Computed properties of TaNiGe (P4/nmm)

This crystal was derived from VPdGe (P4/nmm; itself made from PdNiGe by substitution) by replacing V by Ta, then replacing Pd by Ni.

Structure relaxed by PBE in the program VASP. Relaxed separately: the machine-learned potential MACE-MPA-0.

Computing times, on virtual CPUs of a shared server
Method | k-points | One run
PBE (VASP) | 10×10×6 | 2.1 min on 1 CPU
MACE-MPA-0 | n/a | under 1 s on 1 CPU
One run is the wall time to compute the 6-atom cell from scratch, at fixed geometry with those k-points, plus any analysis of its bands, orbitals and charges, which differs between methods.

A machine-learned potential finds that this structure, once disturbed, distorts and gains at least 51 meV per atom. The density of states is a broadened average over interpolated bands, and can be 20% or more from the value at the Fermi level itself. The properties listed below are for a state with no moment on Ni.

Property | PBE | MACE-MPA-0
Formation energy (eV/atom) | −0.092 | −0.161
Volume per atom (Å³) | 15.82 | 15.71
Density of states at E_F (states/eV per atom) | 0.79 | n/a

It has no band gap in PBE, and the states at the Fermi level are mainly Ni d and Ta d.

At 0 K, MACE-MPA-0 finds it unstable against strain.

{"space_group": "P4/nmm (No. 129, origin choice 1)", "abc_angstrom": [3.841, 3.841, 6.434], "angles": [90, 90, 90], "sites": [["Ta", "2a", 0, 0, 0], ["Ge", "2c", 0.5, 0, 0.3277], ["Ni", "2c", 0, 0.5, 0.2987]]}